Relaxed structures: Mn2Fe5Al

Films of Mn2Fe5Al with (100) faces were cut to different thicknesses. Each has the bulk's composition, and bare surfaces. Indices refer to the conventional cell of the ordered crystal (I4/mmm). On the tetragonal axes of the simpler crystal in which Al and Fe aren't told apart, (100) is of the type {110}. The in-plane lattice was held at the bulk's, and all atoms relaxed.

The (100) surface of Mn2Fe5Al (I4/mmm), 3.9 Å film, spin-polarized, relaxed in PBEsol (doubtful):
16
Lattice="11.6077 0 0 0 3.8645 0 0 0 14.9323" pbc="T T F"
Al 0 1.932 6.205
Fe 1.633 0 6.288
Fe 9.975 0 6.288
Fe 4.457 0 6.497
Fe 7.151 0 6.497
Mn 2.934 1.932 6.707
Mn 8.674 1.932 6.707
Fe 5.804 1.932 6.958
Fe 0 0 7.975
Mn 2.87 0 8.225
Mn 8.738 0 8.225
Fe 1.347 1.932 8.435
Fe 10.261 1.932 8.435
Fe 4.171 1.932 8.644
Fe 7.437 1.932 8.644
Al 5.804 0 8.728

The (100) surface of Mn2Fe5Al (I4/mmm), 3.9 Å film, spin-polarized, relaxed in r2SCAN (doubtful):
16
Lattice="11.3559 0 0 0 4.073 0 0 0 14.9323" pbc="T T F"
Fe 1.503 0 6.104
Fe 9.853 0 6.104
Fe 4.403 0 6.3
Fe 6.953 0 6.3
Al 0 2.037 6.317
Mn 2.891 2.037 6.574
Mn 8.465 2.037 6.574
Fe 5.678 2.037 6.963
Fe 0 0 7.969
Mn 2.787 0 8.358
Mn 8.569 0 8.358
Al 5.678 0 8.616
Fe 1.275 2.037 8.632
Fe 10.081 2.037 8.632
Fe 4.175 2.037 8.829
Fe 7.181 2.037 8.829

The (100) surface of Mn2Fe5Al (I4/mmm), 5.8 Å film, spin-polarized, relaxed in PBEsol (doubtful):
24
Lattice="11.6077 0 0 0 3.8645 0 0 0 16.8647" pbc="T T F"
Al 0 1.932 6.344
Fe 4.376 0 6.385
Fe 7.232 0 6.385
Mn 2.774 1.932 6.419
Mn 8.833 1.932 6.419
Fe 1.573 0 6.656
Fe 10.035 0 6.656
Fe 5.804 1.932 6.651
Fe 0 0 8.432
Mn 2.935 0 8.432
Al 5.804 0 8.432
Mn 8.673 0 8.432
Fe 1.472 1.932 8.432
Fe 4.212 1.932 8.432
Fe 7.396 1.932 8.432
Fe 10.136 1.932 8.432
Fe 1.573 0 10.209
Fe 10.035 0 10.209
Fe 5.804 1.932 10.214
Mn 2.774 1.932 10.445
Mn 8.833 1.932 10.445
Fe 4.376 0 10.479
Fe 7.232 0 10.479
Al 0 1.932 10.521

The (100) surface of Mn2Fe5Al (I4/mmm), 5.8 Å film, spin-polarized, relaxed in r2SCAN (doubtful):
24
Lattice="11.3559 0 0 0 4.073 0 0 0 16.8647" pbc="T T F"
Al 0 2.037 6.165
Fe 4.367 0 6.25
Fe 6.989 0 6.25
Mn 2.853 2.037 6.289
Mn 8.503 2.037 6.289
Fe 1.348 0 6.501
Fe 10.008 0 6.501
Fe 5.678 2.037 6.524
Fe 0 0 8.432
Mn 2.939 0 8.432
Al 5.678 0 8.432
Mn 8.417 0 8.432
Fe 1.401 2.037 8.432
Fe 4.281 2.037 8.432
Fe 7.075 2.037 8.432
Fe 9.955 2.037 8.432
Fe 5.678 2.037 10.34
Fe 1.348 0 10.364
Fe 10.008 0 10.364
Fe 4.367 0 10.615
Fe 6.989 0 10.615
Mn 2.853 2.037 10.575
Mn 8.503 2.037 10.575
Al 0 2.037 10.7

The (100) surface of Mn2Fe5Al (I4/mmm), 7.7 Å film, spin-polarized, relaxed in PBEsol:
32
Lattice="11.6077 0 0 0 3.8645 0 0 0 18.797" pbc="T T F"
Al 0 1.932 6.288
Fe 4.331 0 6.455
Fe 7.277 0 6.455
Mn 2.84 1.932 6.498
Mn 8.768 1.932 6.498
Fe 1.538 0 6.616
Fe 10.07 0 6.616
Fe 5.804 1.932 6.634
Fe 0 0 8.422
Mn 2.929 0 8.446
Mn 8.679 0 8.446
Fe 1.5 1.932 8.38
Fe 4.271 1.932 8.432
Fe 7.337 1.932 8.432
Fe 10.108 1.932 8.38
Al 5.804 0 8.466
Al 0 1.932 10.331
Fe 1.533 0 10.365
Fe 4.304 0 10.417
Fe 7.304 0 10.417
Fe 10.074 0 10.365
Mn 2.875 1.932 10.351
Fe 5.804 1.932 10.375
Mn 8.733 1.932 10.351
Fe 0 0 12.163
Fe 4.266 1.932 12.181
Fe 7.341 1.932 12.181
Mn 2.964 0 12.299
Mn 8.644 0 12.299
Fe 1.473 1.932 12.342
Fe 10.135 1.932 12.342
Al 5.804 0 12.509

The (100) surface of Mn2Fe5Al (I4/mmm), 9.7 Å film, spin-polarized, relaxed in PBEsol:
40
Lattice="11.6077 0 0 0 3.8645 0 0 0 20.7293" pbc="T T F"
Al 0 1.932 6.303
Fe 4.317 0 6.426
Fe 7.291 0 6.426
Mn 2.826 1.932 6.516
Mn 8.781 1.932 6.516
Fe 1.549 0 6.604
Fe 10.059 0 6.604
Fe 5.804 1.932 6.612
Fe 0 0 8.425
Mn 2.918 0 8.446
Al 5.804 0 8.426
Mn 8.69 0 8.446
Fe 1.497 1.932 8.402
Fe 4.27 1.932 8.42
Fe 7.338 1.932 8.42
Fe 10.111 1.932 8.402
Fe 1.509 0 10.365
Fe 4.294 0 10.365
Fe 7.313 0 10.365
Fe 10.099 0 10.365
Al 0 1.932 10.365
Mn 2.868 1.932 10.365
Fe 5.804 1.932 10.365
Mn 8.739 1.932 10.365
Fe 0 0 12.305
Mn 2.918 0 12.283
Al 5.804 0 12.303
Mn 8.69 0 12.283
Fe 1.497 1.932 12.327
Fe 4.27 1.932 12.309
Fe 7.338 1.932 12.309
Fe 10.111 1.932 12.327
Fe 1.549 0 14.125
Fe 10.059 0 14.125
Fe 5.804 1.932 14.117
Mn 2.826 1.932 14.213
Mn 8.781 1.932 14.213
Fe 4.317 0 14.303
Fe 7.291 0 14.303
Al 0 1.932 14.426
